Relaxed structures from a DFT study of Cd on Si's site in SiC (F-43m)

They can include metastable forms and reference structures, such as a clean host or a free molecule. Learned potentials proposed many of the starting structures, and made any amorphous part.

A periodic cell (C72CdSi71, charge +1, atomic moments summing to 1.8 μB), relaxed in r2SCAN:
144
Lattice="-8.7134 -6.535 6.535 -8.7134 -6.535 -6.535 8.7134 -6.535 6.535" pbc="T T T"
C -9.971 -7.789 -5.28
Si -6.501 -6.544 -4.319
C -7.626 -7.625 -3.263
C -9.809 -9.828 -3.24
C -5.421 -5.437 -3.244
Si -8.711 -10.906 -2.163
Si -4.366 -10.888 -2.18
Si -10.892 -8.715 -2.168
Si -6.535 -8.717 -2.171
Si -4.347 -6.538 -2.166
C -14.159 -11.976 -1.092
C -9.805 -11.985 -1.083
C -5.444 -11.98 -1.089
C -11.983 -9.804 -1.089
C -7.625 -9.805 -1.085
C -3.293 -9.774 -1.097
C -9.8 -7.624 -1.088
C -5.452 -7.618 -1.088
C -3.263 -5.445 -1.087
Si -13.07 -13.067 0
Si -8.715 -13.069 0
Si -4.36 -13.067 0
Si -10.896 -10.894 0
Si -6.534 -10.893 0.001
Si -2.216 -10.851 0.01
Si -8.715 -8.716 0.001
Si -4.369 -8.697 0.005
Si -0.001 -8.705 0
Si -6.541 -6.534 0
Si -2.173 -6.531 -0.001
Si -4.369 -4.367 -0.007
Si -2.217 -2.214 -0.011
Cd -0.001 0 -0.001
C -14.157 -14.159 1.092
C -5.445 -14.156 1.088
C -11.983 -11.983 1.089
C -7.624 -11.984 1.083
C -3.272 -11.975 1.091
C -9.805 -9.807 1.084
C -5.445 -9.802 1.087
C -1.091 -9.795 1.091
C -7.627 -7.624 1.088
C -3.261 -7.619 1.084
C 1.086 -7.622 1.092
C -5.452 -5.447 1.085
C -1.087 -5.444 1.091
C -3.293 -3.292 1.096
C 1.089 -3.269 1.09
C 1.255 -11.812 1.255
Si -13.068 -15.252 2.184
Si -8.71 -15.231 2.163
Si -4.365 -15.247 2.179
Si -10.893 -13.069 2.176
Si -6.534 -13.066 2.175
Si -2.216 -13.057 2.215
Si -13.061 -10.889 2.179
Si -8.719 -10.906 2.164
Si -4.362 -10.884 2.184
Si -0.01 -10.85 2.216
Si -10.893 -8.718 2.169
Si -6.535 -8.714 2.17
Si -2.181 -8.703 2.184
Si 2.179 -8.703 2.182
Si -4.348 -6.528 2.164
Si -0.001 -6.533 2.183
Si -2.179 -4.363 2.181
Si 2.177 -4.362 2.183
Si 0.007 -2.216 2.216
C -9.809 -16.308 3.24
C -7.618 -9.829 3.241
C -5.422 -7.629 3.243
C -5.451 -16.335 3.267
C -11.983 -14.156 3.265
C -7.624 -14.153 3.263
C -3.291 -14.166 3.293
C -9.804 -11.984 3.264
C -5.444 -11.982 3.266
C -1.09 -11.977 3.27
C -11.976 -9.801 3.267
C -3.264 -9.801 3.268
C 1.094 -9.774 3.294
C -9.805 -7.624 3.261
C -1.092 -7.618 3.273
C 3.268 -7.619 3.269
C -3.27 -5.446 3.268
C 1.09 -5.448 3.272
C 3.261 -3.266 3.267
Si -8.707 -17.386 4.318
Si -8.722 -8.748 4.316
Si -6.501 -6.521 4.317
Si -10.893 -15.237 4.353
Si -6.535 -15.238 4.351
Si -8.713 -13.068 4.354
Si -4.367 -13.063 4.37
Si -0.002 -13.069 4.362
Si -10.893 -10.897 4.351
Si -6.534 -10.9 4.354
Si -2.18 -10.886 4.365
Si 2.178 -10.887 4.363
Si -4.35 -8.713 4.356
Si -0.005 -8.697 4.371
Si 4.352 -8.717 4.35
Si -2.183 -6.532 4.36
Si 2.178 -6.534 4.361
Si -4.355 -4.35 4.35
C -9.971 -18.347 5.279
C -7.458 -7.789 5.278
C -7.626 -16.33 5.443
C -9.802 -14.157 5.444
C -5.451 -14.156 5.449
C -7.626 -11.98 5.445
C -3.262 -11.984 5.449
C 1.087 -11.978 5.445
C -9.803 -9.803 5.443
C -5.422 -9.828 5.439
C -1.092 -9.797 5.449
C 3.267 -9.799 5.446
C -3.272 -7.622 5.447
C 5.441 -7.624 5.442
C 1.088 -7.618 5.452
Si -6.5 -17.385 6.524
Si -4.345 -15.235 6.529
Si -6.541 -13.07 6.535
Si -2.171 -13.068 6.535
Si -8.714 -10.896 6.534
Si -4.346 -10.904 6.541
Si -0.001 -10.887 6.533
Si -6.499 -8.748 6.544
Si -2.181 -8.709 6.535
Si 2.179 -8.709 6.534
C -5.421 -16.31 7.631
C -3.262 -14.153 7.621
C -5.453 -11.981 7.621
C -1.087 -11.976 7.623
C -3.27 -9.799 7.623
C 1.089 -9.798 7.619
C -1.091 -7.618 7.618
Si -4.367 -13.074 8.7
Si -0.001 -13.068 8.707
Si -2.18 -10.887 8.704
Si 2.179 -10.884 8.704
C -3.293 -11.972 9.777
C 1.087 -11.975 9.796
Si -2.215 -13.079 10.854

A periodic cell (C36CdSi35, charge +1, net moment 3 μB), relaxed in HSE06:
72
Lattice="0 -4.3567 8.7134 8.7134 0 4.3567 -4.3567 8.7134 0" pbc="T T T"
C -1.089 3.27 1.091
C 1.259 1.253 1.255
Si 2.22 -0.013 2.215
Si -0.007 2.215 2.211
Si -2.178 4.357 2.186
Si 0.001 6.526 2.176
C 1.093 -1.088 3.272
C -1.09 1.101 3.262
C 3.295 1.093 3.293
C 1.101 3.29 3.288
C -1.088 5.446 3.268
C 3.257 5.447 3.269
C 1.085 7.622 3.267
Si 0.004 0.018 4.345
Si 2.142 6.503 4.344
Si 4.37 -0.001 4.372
Si -2.18 2.183 4.357
Si 2.187 2.184 4.362
Si 6.5 2.217 4.371
Si 0.002 4.36 4.354
Si 4.344 4.37 4.362
Si -2.169 6.537 4.358
C 3.272 -1.089 5.447
C 1.095 1.092 5.44
C -1.068 3.26 5.42
C -3.267 5.446 5.442
C 5.448 1.094 5.456
C 3.268 3.272 5.451
C 1.074 5.433 5.455
C 5.446 5.443 5.45
C 3.106 7.462 5.612
Si 4.357 -2.175 6.533
Si 0.012 -2.141 6.497
Si 2.184 0.006 6.528
Si 0.005 2.174 6.529
Si 4.353 2.187 6.542
Si -2.148 4.363 6.496
Si 2.179 4.354 6.54
Si 6.502 0.014 6.572
Si 4.372 6.499 6.576
C -3.106 3.101 7.462
C 1.101 -1.095 7.617
C 5.421 -1.094 7.642
C -1.064 1.063 7.618
C 3.265 1.091 7.622
C 1.085 3.264 7.619
C 5.447 3.268 7.628
C -1.093 5.444 7.614
C 3.263 5.423 7.652
Cd 0.002 -4.351 8.714
Si 6.529 -2.178 8.714
Si 2.217 -2.149 8.699
Si 0.015 -0.014 8.713
Si 4.35 0.006 8.711
Si -2.142 2.137 8.726
Si 2.171 2.173 8.707
Si -0.012 4.349 8.697
Si 4.358 4.342 8.727
C 5.417 -3.266 9.779
C 3.286 -1.066 9.81
C 7.62 -1.064 9.774
C 1.089 1.083 9.801
C 5.451 1.077 9.786
C -1.088 3.262 9.801
C 3.261 3.256 9.805
Si 4.357 -2.173 10.894
Si 2.178 0.001 10.89
Si 6.535 0.002 10.89
Si 4.337 2.139 10.861
Si 2.139 4.342 10.855
C 7.456 -3.104 11.814
C 5.423 -1.063 11.979

A periodic cell (C36CdSi35, net moment 2 μB), relaxed in HSE06:
72
Lattice="0 -4.3567 8.7134 8.7134 0 4.3567 -4.3567 8.7134 0" pbc="T T T"
C -1.088 3.275 1.088
C 1.262 1.263 1.25
Si 2.207 -0.013 2.21
Si -0.008 2.216 2.207
Si -2.18 4.359 2.183
Si 2.18 4.362 2.183
Si 0.011 6.534 2.184
C 1.085 -1.088 3.27
C -1.09 1.1 3.256
C 3.29 1.091 3.291
C 1.101 3.292 3.288
C -1.086 5.449 3.266
C 3.259 5.446 3.275
C 1.097 7.625 3.276
Si 0.001 0.02 4.34
Si 6.518 2.207 4.349
Si 4.374 -0.002 4.37
Cd 8.672 -0.004 4.372
Si 2.185 2.184 4.362
Si 0.002 4.362 4.357
Si 4.348 4.367 4.361
Si -2.177 6.538 4.352
Si 2.162 6.513 4.384
C 3.27 -1.091 5.445
C 1.092 1.095 5.442
C 5.46 1.087 5.449
C -1.073 3.262 5.419
C -3.268 5.449 5.439
C 3.27 3.269 5.451
C 1.067 5.422 5.454
C 5.441 5.441 5.455
C 3.14 7.468 5.601
Si -0.007 -2.142 6.497
Si 2.183 0.006 6.526
Si -0.003 2.176 6.53
Si 4.365 2.18 6.534
Si -2.156 4.365 6.495
Si 2.177 4.352 6.545
Si 0.001 6.534 6.534
Si 6.523 -0.021 6.557
Si 4.336 6.503 6.571
C -3.101 3.101 7.458
C 1.098 -1.087 7.612
C 5.417 -1.096 7.643
C -1.068 1.064 7.622
C 3.267 1.094 7.618
C 1.08 3.262 7.623
C 5.448 3.266 7.627
C -1.098 5.442 7.613
C 3.265 5.408 7.664
Si 6.529 -2.181 8.714
Si 2.209 -2.148 8.697
Si 0.016 -0.011 8.714
Si 4.352 0.001 8.704
Si -2.152 2.141 8.732
Si 2.174 2.177 8.709
Si 6.534 2.179 8.71
Si 4.355 4.34 8.73
Si -0.015 4.353 8.701
C 5.414 -3.269 9.782
C 3.281 -1.061 9.807
C 7.622 -1.055 9.765
C 1.093 1.087 9.802
C 5.447 1.076 9.782
C -1.088 3.262 9.806
C 3.262 3.255 9.811
Si 4.353 -2.173 10.89
Si 6.534 0.003 10.884
Si 4.337 2.141 10.866
Si 2.158 4.364 10.87
C 7.495 -3.103 11.819
C 5.423 -1.064 11.975

A periodic cell (C36CdSi35, charge -2), relaxed in HSE06:
72
Lattice="0 -4.3567 8.7134 8.7134 0 4.3567 -4.3567 8.7134 0" pbc="T T T"
C -1.082 3.268 1.087
C 1.244 1.236 1.238
Si 2.195 0.025 2.19
Si 0.036 2.195 2.185
Si -2.176 4.357 2.171
Si 2.188 4.37 2.189
Si -0.001 6.543 2.179
C 1.093 -1.088 3.267
C -1.077 1.1 3.253
C 3.303 1.088 3.301
C 1.099 3.303 3.29
C -1.089 5.446 3.265
C 3.257 5.461 3.277
C 1.087 7.627 3.273
Si 0.004 0.015 4.334
Si -2.168 2.171 4.35
Si 6.525 2.197 4.33
Si 4.376 0.004 4.374
Si 2.188 2.186 4.355
Si 0.002 4.356 4.36
Si 4.343 4.38 4.358
Si -2.184 6.533 4.357
Si 2.161 6.529 4.39
C 3.269 -1.093 5.447
C 1.099 1.09 5.441
C -1.068 3.262 5.416
C -3.271 5.439 5.443
C 5.444 5.446 5.449
C 5.46 1.091 5.456
C 3.267 3.273 5.455
C 1.055 5.422 5.453
C 3.119 7.474 5.598
Si -0.026 -2.165 6.517
Si 2.178 -0.007 6.536
Si -0.002 2.171 6.528
Si 4.363 2.178 6.534
Si -2.173 4.325 6.519
Si 2.171 4.359 6.543
Si -0.007 6.528 6.544
Si 6.532 -0.024 6.551
Si 4.331 6.523 6.552
C -3.119 3.113 7.476
C 1.1 -1.102 7.623
C 5.415 -1.089 7.641
C -1.057 1.055 7.624
C 3.263 1.093 7.622
C 1.083 3.259 7.624
C 5.45 3.264 7.624
C -1.104 5.437 7.616
C 3.268 5.412 7.658
Cd 0 -4.356 8.713
Si 2.196 -2.172 8.738
Si 6.525 -2.178 8.711
Si 0.016 -0.017 8.71
Si 4.357 -0.001 8.714
Si -2.167 2.162 8.688
Si 2.179 2.181 8.721
Si 4.354 4.339 8.73
Si -0.022 4.357 8.7
C 5.409 -3.272 9.772
C 3.284 -1.053 9.808
C 7.628 -1.059 9.763
C 1.09 1.089 9.805
C 5.447 1.068 9.766
C -1.091 3.265 9.799
C 3.266 3.257 9.816
Si 4.356 -2.167 10.892
Si 6.535 0.003 10.88
Si 4.383 2.161 10.885
Si 2.162 4.384 10.882
C 7.472 -3.114 11.828
C 5.417 -1.05 11.984

A periodic cell (C36CdSi35, charge -1, net moment 1 μB), relaxed in HSE06:
72
Lattice="0 -4.3567 8.7134 8.7134 0 4.3567 -4.3567 8.7134 0" pbc="T T T"
C -1.091 3.274 1.085
C 1.271 1.266 1.264
Si 2.212 -0.021 2.207
Si -0.014 2.211 2.2
Si -2.181 4.362 2.176
Si 2.187 4.373 2.188
Si 0.007 6.537 2.182
C 1.09 -1.095 3.269
C -1.089 1.094 3.255
C 3.292 1.094 3.289
C 1.105 3.289 3.28
C -1.086 5.447 3.266
C 3.261 5.462 3.279
C 1.093 7.628 3.274
Si 0.001 0.013 4.337
Si 6.514 2.206 4.333
Si 4.374 0 4.369
Si -2.176 2.174 4.353
Si 2.187 2.184 4.362
Si 0.002 4.353 4.354
Si 4.344 4.38 4.361
Si -2.18 6.529 4.361
Si 2.163 6.528 4.388
C 3.271 -1.092 5.444
C 1.097 1.088 5.437
C 5.451 1.094 5.45
C -1.064 3.258 5.413
C -3.268 5.439 5.445
C 1.068 5.421 5.449
C 3.267 3.273 5.452
C 5.445 5.448 5.45
C 3.129 7.485 5.61
Si -0.021 -2.158 6.506
Si 2.182 -0.001 6.53
Si 0.001 2.168 6.528
Si 4.361 2.18 6.535
Si -2.162 4.325 6.508
Si 2.174 4.354 6.546
Si -0.001 6.529 6.537
Si 6.514 -0.022 6.554
Si 4.333 6.511 6.56
C -3.105 3.123 7.487
C 1.099 -1.097 7.614
C 5.411 -1.09 7.643
C -1.055 1.05 7.621
C 3.263 1.094 7.623
C 1.084 3.257 7.624
C 5.448 3.265 7.625
C -1.095 5.433 7.611
C 3.267 5.408 7.66
Si 2.212 -2.156 8.691
Si 6.527 -2.178 8.709
Si 0.017 -0.015 8.709
Si 4.351 0 8.712
Si -2.156 2.15 8.691
Si 2.181 2.181 8.722
Si 4.355 4.34 8.733
Si -0.011 4.353 8.701
C 5.415 -3.269 9.778
C 3.276 -1.065 9.813
C 7.625 -1.06 9.76
C 1.092 1.086 9.805
C 5.443 1.07 9.777
C -1.084 3.257 9.797
C 3.268 3.258 9.821
Si 4.362 -2.167 10.892
Si 6.537 0 10.881
Si 4.381 2.162 10.885
Si 2.165 4.383 10.882
C 7.484 -3.098 11.84
C 5.413 -1.049 11.982
Cd 4.338 4.337 13.05

A periodic cell (C36CdSi35, charge +1, net moment 3 μB), relaxed in DD-RSH-CAM:
72
Lattice="0 -4.3567 8.7134 8.7134 0 4.3567 -4.3567 8.7134 0" pbc="T T T"
C -1.088 3.27 1.091
C 1.266 1.26 1.262
Si 2.222 -0.012 2.217
Si -0.007 2.217 2.212
Si -2.178 4.357 2.186
Si 0.001 6.526 2.176
C 1.093 -1.088 3.272
C -1.09 1.101 3.261
C 3.296 1.093 3.294
C 1.103 3.291 3.288
C -1.088 5.446 3.268
C 3.257 5.448 3.269
C 1.085 7.622 3.267
Si 0.005 0.018 4.345
Si 2.141 6.502 4.344
Si 4.371 -0.001 4.372
Si -2.18 2.183 4.356
Si 2.187 2.184 4.362
Si 6.498 2.219 4.371
Si 0.002 4.36 4.354
Si 4.343 4.37 4.363
Si -2.169 6.537 4.357
C 3.272 -1.089 5.447
C 1.095 1.091 5.44
C -1.067 3.259 5.418
C -3.267 5.446 5.441
C 5.448 1.094 5.456
C 3.268 3.272 5.451
C 1.073 5.431 5.456
C 5.446 5.443 5.451
C 3.099 7.455 5.619
Si 4.356 -2.175 6.533
Si 0.012 -2.14 6.495
Si 2.184 0.006 6.528
Si 0.005 2.173 6.529
Si 4.353 2.187 6.542
Si -2.146 4.363 6.494
Si 2.179 4.354 6.54
Si 6.5 0.013 6.574
Si 4.372 6.498 6.578
C -3.099 3.094 7.455
C 1.101 -1.095 7.617
C 5.419 -1.095 7.643
C -1.063 1.062 7.617
C 3.265 1.092 7.622
C 1.085 3.263 7.62
C 5.447 3.268 7.628
C -1.094 5.443 7.614
C 3.262 5.422 7.653
Cd 0.002 -4.351 8.714
Si 6.528 -2.178 8.714
Si 2.219 -2.147 8.699
Si 0.015 -0.015 8.713
Si 4.35 0.006 8.71
Si -2.141 2.135 8.726
Si 2.171 2.173 8.707
Si -0.013 4.349 8.696
Si 4.358 4.342 8.727
C 5.415 -3.266 9.778
C 3.286 -1.064 9.81
C 7.619 -1.063 9.773
C 1.089 1.083 9.801
C 5.452 1.077 9.784
C -1.088 3.262 9.801
C 3.261 3.256 9.805
Si 4.357 -2.173 10.894
Si 2.178 0.002 10.891
Si 6.535 0.003 10.889
Si 4.337 2.138 10.859
Si 2.137 4.342 10.853
C 7.449 -3.097 11.807
C 5.423 -1.062 11.979

A periodic cell (C36CdSi35, net moment 2 μB), relaxed in DD-RSH-CAM:
72
Lattice="0 -4.3567 8.7134 8.7134 0 4.3567 -4.3567 8.7134 0" pbc="T T T"
C -1.088 3.275 1.088
C 1.269 1.27 1.257
Si 2.209 -0.014 2.212
Si -0.008 2.217 2.209
Si -2.18 4.359 2.183
Si 2.18 4.363 2.184
Si 0.011 6.534 2.184
C 1.085 -1.089 3.27
C -1.09 1.099 3.256
C 3.291 1.092 3.293
C 1.102 3.293 3.288
C -1.087 5.448 3.266
C 3.259 5.447 3.276
C 1.097 7.625 3.277
Si 0.001 0.02 4.34
Si 6.516 2.209 4.35
Si 4.374 -0.002 4.371
Cd 8.674 -0.004 4.371
Si 2.185 2.184 4.363
Si 0.002 4.362 4.357
Si 4.348 4.368 4.362
Si -2.177 6.538 4.352
Si 2.161 6.513 4.385
C 3.27 -1.091 5.445
C 1.092 1.095 5.442
C 5.46 1.086 5.45
C -1.072 3.26 5.417
C -3.269 5.448 5.439
C 3.27 3.269 5.451
C 1.066 5.421 5.454
C 5.441 5.442 5.455
C 3.135 7.464 5.605
Si -0.006 -2.14 6.495
Si 2.183 0.006 6.526
Si -0.002 2.175 6.53
Si 4.365 2.18 6.534
Si -2.154 4.365 6.493
Si 2.177 4.352 6.545
Si 0 6.534 6.534
Si 6.522 -0.023 6.559
Si 4.335 6.502 6.571
C -3.094 3.094 7.45
C 1.098 -1.088 7.612
C 5.416 -1.096 7.644
C -1.067 1.063 7.621
C 3.267 1.094 7.618
C 1.08 3.262 7.623
C 5.448 3.266 7.627
C -1.098 5.441 7.613
C 3.265 5.407 7.664
Si 6.529 -2.181 8.713
Si 2.211 -2.146 8.697
Si 0.017 -0.011 8.714
Si 4.352 0.001 8.704
Si -2.15 2.14 8.732
Si 2.174 2.177 8.709
Si 6.534 2.179 8.709
Si 4.355 4.339 8.73
Si -0.016 4.353 8.701
C 5.413 -3.269 9.781
C 3.282 -1.06 9.808
C 7.622 -1.055 9.764
C 1.093 1.087 9.803
C 5.447 1.075 9.781
C -1.088 3.262 9.806
C 3.262 3.254 9.811
Si 4.353 -2.172 10.89
Si 6.534 0.003 10.883
Si 4.338 2.14 10.864
Si 2.156 4.363 10.869
C 7.488 -3.096 11.813
C 5.423 -1.063 11.975

A periodic cell (C36CdSi35, charge -2), relaxed in DD-RSH-CAM:
72
Lattice="0 -4.3567 8.7134 8.7134 0 4.3567 -4.3567 8.7134 0" pbc="T T T"
C -1.082 3.268 1.087
C 1.249 1.241 1.242
Si 2.196 0.026 2.192
Si 0.037 2.196 2.186
Si -2.175 4.357 2.17
Si 2.188 4.371 2.19
Si -0.001 6.543 2.179
C 1.093 -1.088 3.266
C -1.076 1.1 3.252
C 3.303 1.088 3.302
C 1.099 3.304 3.291
C -1.089 5.447 3.265
C 3.257 5.463 3.278
C 1.087 7.628 3.273
Si 0.004 0.016 4.334
Si -2.168 2.171 4.349
Si 6.524 2.199 4.329
Si 4.377 0.004 4.375
Si 2.188 2.187 4.355
Si 0.002 4.356 4.36
Si 4.343 4.381 4.358
Si -2.185 6.533 4.356
Si 2.159 6.528 4.391
C 3.268 -1.093 5.447
C 1.099 1.09 5.441
C -1.067 3.262 5.415
C -3.272 5.439 5.443
C 5.444 5.447 5.449
C 5.461 1.09 5.456
C 3.268 3.273 5.455
C 1.054 5.421 5.453
C 3.115 7.469 5.603
Si -0.027 -2.164 6.515
Si 2.178 -0.007 6.536
Si -0.001 2.171 6.528
Si 4.364 2.177 6.534
Si -2.172 4.324 6.517
Si 2.171 4.358 6.543
Si -0.008 6.527 6.544
Si 6.531 -0.025 6.552
Si 4.33 6.521 6.553
C -3.114 3.108 7.471
C 1.1 -1.103 7.623
C 5.414 -1.089 7.641
C -1.056 1.054 7.624
C 3.263 1.092 7.622
C 1.083 3.259 7.624
C 5.451 3.264 7.623
C -1.106 5.436 7.616
C 3.268 5.41 7.659
Cd 0 -4.356 8.713
Si 2.197 -2.171 8.739
Si 6.525 -2.178 8.71
Si 0.017 -0.017 8.71
Si 4.357 -0.001 8.714
Si -2.166 2.161 8.687
Si 2.179 2.181 8.721
Si 4.354 4.338 8.731
Si -0.023 4.357 8.699
C 5.407 -3.272 9.771
C 3.284 -1.052 9.808
C 7.628 -1.059 9.762
C 1.09 1.089 9.806
C 5.447 1.068 9.764
C -1.091 3.265 9.799
C 3.266 3.256 9.817
Si 4.356 -2.167 10.892
Si 6.536 0.004 10.88
Si 4.384 2.159 10.884
Si 2.16 4.385 10.881
C 7.467 -3.109 11.824
C 5.416 -1.049 11.984

A periodic cell (C36CdSi35, charge -1, net moment 1 μB), relaxed in DD-RSH-CAM:
72
Lattice="0 -4.3567 8.7134 8.7134 0 4.3567 -4.3567 8.7134 0" pbc="T T T"
C -1.091 3.274 1.084
C 1.279 1.274 1.272
Si 2.215 -0.021 2.209
Si -0.014 2.213 2.202
Si -2.182 4.362 2.176
Si 2.187 4.375 2.188
Si 0.008 6.538 2.182
C 1.09 -1.095 3.269
C -1.09 1.094 3.254
C 3.293 1.095 3.29
C 1.106 3.29 3.281
C -1.086 5.447 3.265
C 3.261 5.463 3.28
C 1.094 7.629 3.274
Si 0.001 0.014 4.336
Si 6.513 2.207 4.332
Si 4.375 0 4.37
Si 2.187 2.185 4.363
Si 0.001 4.353 4.354
Si 4.343 4.381 4.361
Si -2.18 6.528 4.361
Si 2.162 6.527 4.389
C 3.27 -1.093 5.444
C 1.097 1.088 5.437
C 5.452 1.094 5.45
C -1.064 3.258 5.412
C -3.268 5.439 5.445
C 1.066 5.42 5.449
C 3.268 3.273 5.453
C 5.445 5.449 5.45
C 3.125 7.48 5.615
Si -0.022 -2.157 6.505
Si 2.182 -0.001 6.53
Si 0.001 2.168 6.528
Si 4.361 2.18 6.535
Si -2.162 4.324 6.507
Si 2.174 4.354 6.546
Si -0.002 6.528 6.536
Si 6.513 -0.023 6.555
Si 4.332 6.51 6.561
C -3.1 3.118 7.483
C 1.098 -1.098 7.613
C 5.41 -1.091 7.643
C -1.054 1.049 7.621
C 3.263 1.093 7.623
C 1.084 3.256 7.624
C 5.448 3.265 7.625
C -1.096 5.431 7.61
C 3.267 5.407 7.661
Si 2.215 -2.154 8.691
Si 6.526 -2.179 8.708
Si 0.018 -0.015 8.709
Si 4.351 -0.001 8.711
Si -2.155 2.148 8.69
Si 2.181 2.181 8.722
Si 6.537 2.173 8.709
Si 4.355 4.339 8.734
Si -0.012 4.353 8.7
C 5.413 -3.269 9.777
C 3.277 -1.064 9.814
C 7.625 -1.06 9.758
C 1.092 1.087 9.805
C 5.443 1.069 9.776
C -1.084 3.257 9.797
C 3.268 3.258 9.822
Si 4.362 -2.167 10.892
Si 6.537 0 10.88
Si 4.382 2.161 10.884
Si 2.163 4.383 10.881
C 7.478 -3.093 11.834
C 5.413 -1.048 11.983
Cd 4.339 4.338 13.05
